Relaxed structures: CoNiSi4

Films of CoNiSi4 with (11-20) faces were cut to different thicknesses. Each has the bulk's composition, and bare surfaces. Indices refer to the conventional cell of the ordered crystal (R-3m). On the cubic axes of the simpler crystal in which Co and Ni aren't told apart, (11-20) is of the type {110}. The in-plane lattice was held at the bulk's, and all atoms relaxed.

The (11-20) surface of CoNiSi4 (R-3m), 9.4 Å film, relaxed in PBEsol:
30
Lattice="6.5405 0.0001 0 -2.1712 6.1553 0 0 0 20.5366" pbc="T T F"
Co 3.27 0 6.503
Si 5.492 0.707 6.455
Si 3.201 2.327 6.47
Ni -1.086 3.078 6.507
Si 1.169 3.828 6.47
Si -1.123 5.449 6.455
Si 2.216 0.771 8.349
Si 0.035 2.312 8.348
Si 4.334 3.844 8.348
Si 2.154 5.385 8.349
Ni 0 0 8.434
Co 2.185 3.078 8.419
Co 3.27 0 10.268
Si 5.41 0.764 10.268
Si 3.247 2.293 10.268
Ni -1.086 3.078 10.268
Si 1.122 3.862 10.268
Si -1.041 5.391 10.268
Ni 0 0 12.102
Co 2.185 3.078 12.118
Si 2.216 0.771 12.188
Si 0.035 2.312 12.189
Si 4.334 3.844 12.189
Si 2.154 5.385 12.188
Co 3.27 0 14.033
Ni -1.086 3.078 14.029
Si 5.492 0.707 14.081
Si 3.201 2.327 14.066
Si 1.169 3.828 14.066
Si -1.123 5.449 14.081
